Relaxed structures: Al2Cu

Hydrostatic pressure was applied to Al2Cu. The atoms and the lattice relaxed at each pressure.

Al2Cu (I4/mcm), relaxed in PBE+D3(BJ) (Quantum ESPRESSO):
{"group": "I4/mcm", "cell": {"a": 5.964, "c": 4.809}, "sites": [["Al", "8h", 0.158, 0.342, 0.5], ["Cu", "4a", 0, 0, 0.25]]}

Al2Cu (I4/mcm), at 3 GPa, relaxed in PBEsol (VASP):
{"group": "I4/mcm", "cell": {"a": 5.945, "c": 4.79}, "sites": [["Al", "8h", 0.159, 0.341, 0.5], ["Cu", "4a", 0, 0, 0.25]]}

Al2Cu (I4/mcm), at 6 GPa, relaxed in PBEsol (VASP):
{"group": "I4/mcm", "cell": {"a": 5.899, "c": 4.752}, "sites": [["Al", "8h", 0.1588, 0.3412, 0.5], ["Cu", "4a", 0, 0, 0.25]]}

Al2Cu (I4/mcm), at 9 GPa, relaxed in PBEsol (VASP):
{"group": "I4/mcm", "cell": {"a": 5.858, "c": 4.716}, "sites": [["Al", "8h", 0.1586, 0.3414, 0.5], ["Cu", "4a", 0, 0, 0.25]]}

Al2Cu (I4/mcm), at 9 GPa, relaxed in PBE+D3(BJ) (Quantum ESPRESSO):
{"group": "I4/mcm", "cell": {"a": 5.83, "c": 4.696}, "sites": [["Al", "8h", 0.1575, 0.3425, 0.5], ["Cu", "4a", 0, 0, 0.25]]}

Al2Cu (I4/mcm), at 9 GPa, relaxed in LDA (SIESTA):
{"group": "I4/mcm", "cell": {"a": 5.817, "c": 4.666}, "sites": [["Al", "8h", 0.1581, 0.3419, 0.5], ["Cu", "4a", 0, 0, 0.25]]}
